Crystal record: W6PtCu (Pm-3)

W6PtCu was derived from Mo6PtAl (Pm-3; itself made from Mo3Al by substitution) by replacing Mo by W, then replacing Al by Cu.

Method
The geometry is from PBEsol (Quantum ESPRESSO, 50 Ry cutoff) under symmetry constraints. Values from the machine-learned potential PET-OMat-S follow a separate relaxation.

Computing times, on virtual CPUs of a shared server
Method | k-points | One run
PBEsol (Quantum ESPRESSO) | 7×7×7 | 2.3 min on 4 CPUs
PET-OMat-S | n/a | under 1 s on 1 CPU
One run is the wall time to compute the 8-atom cell from scratch, at fixed geometry with those k-points, plus any analysis of its bands, orbitals and charges, which differs between methods.

The density of states is a broadened average over interpolated bands, and can be 20% or more from the value at the Fermi level itself.

Structure
The crystal is cubic (Pm-3). Its primitive cell in fractional coordinates:
a, b, c = 4.943, 4.943, 4.943 Å; α, β, γ = 90°, 90°, 90°
Cu 0 0 0
W 0.7521 0.5 0
W 0.2479 0.5 0
W 0 0.2479 0.5
W 0 0.7521 0.5
W 0.5 0 0.7521
W 0.5 0 0.2479
Pt 0.5 0.5 0.5

Properties
Property | Method and value
Formation energy (eV/atom) | PBEsol gives 0.124, PET-OMat-S gives 0.149
Volume per atom (Å³) | PBEsol gives 15.09, PET-OMat-S gives 15.64
Bulk modulus (GPa) | PET-OMat-S gives 269
Density of states at E_F (states/eV per atom) | PBEsol gives 0.88

It has no band gap in PBEsol, and the states at the Fermi level are mainly W d.

Stability
At 0 K, PET-OMat-S finds no imaginary vibration in a supercell of 64 atoms. In PBEsol it is unstable against its elements.